Relaxed structures: InSbTe4

Films of InSbTe4 with (010) faces were cut to different thicknesses. Each has the bulk's composition, and bare surfaces. Indices refer to the conventional cell of the ordered crystal (C2/m). The in-plane lattice was held at the bulk's, and all atoms relaxed.

The (010) surface of InSbTe4 (C2/m), 4.3 Å film, relaxed in PBEsol (VASP):
12
Lattice="11.1056 0.0042 0 -0.0844 7.5117 0 0 0 15.1617" pbc="T T F"
Te 6.707 1.605 6.055
Te 4.315 5.911 6.055
Te 2.101 1.533 6.428
Te 8.92 5.983 6.428
Sb -0.042 3.756 7.147
In 5.511 3.758 7.299
In 0 0 7.862
Sb 5.553 0.002 8.014
Te 3.409 2.225 8.734
Te 7.612 5.291 8.734
Te 9.909 2.157 9.107
Te 1.112 5.358 9.107

The (010) surface of InSbTe4 (C2/m), 6.5 Å film, relaxed in PBEsol (VASP):
18
Lattice="11.1056 0.0042 0 -0.0844 7.5117 0 0 0 17.3234" pbc="T T F"
Te 1.233 0.918 6.328
Te 9.789 6.598 6.328
Te 7.076 1.553 6.467
Sb -0.042 3.756 6.539
Te 3.946 5.963 6.467
In 5.511 3.758 6.987
In 0 0 8.662
Sb 5.553 0.002 8.662
Te 3.511 2.224 8.662
Te 9.274 2.751 8.662
Te 1.747 4.765 8.662
Te 7.511 5.291 8.662
In 5.511 3.758 10.336
Sb -0.042 3.756 10.784
Te 7.076 1.553 10.857
Te 3.946 5.963 10.857
Te 1.233 0.918 10.996
Te 9.789 6.598 10.996
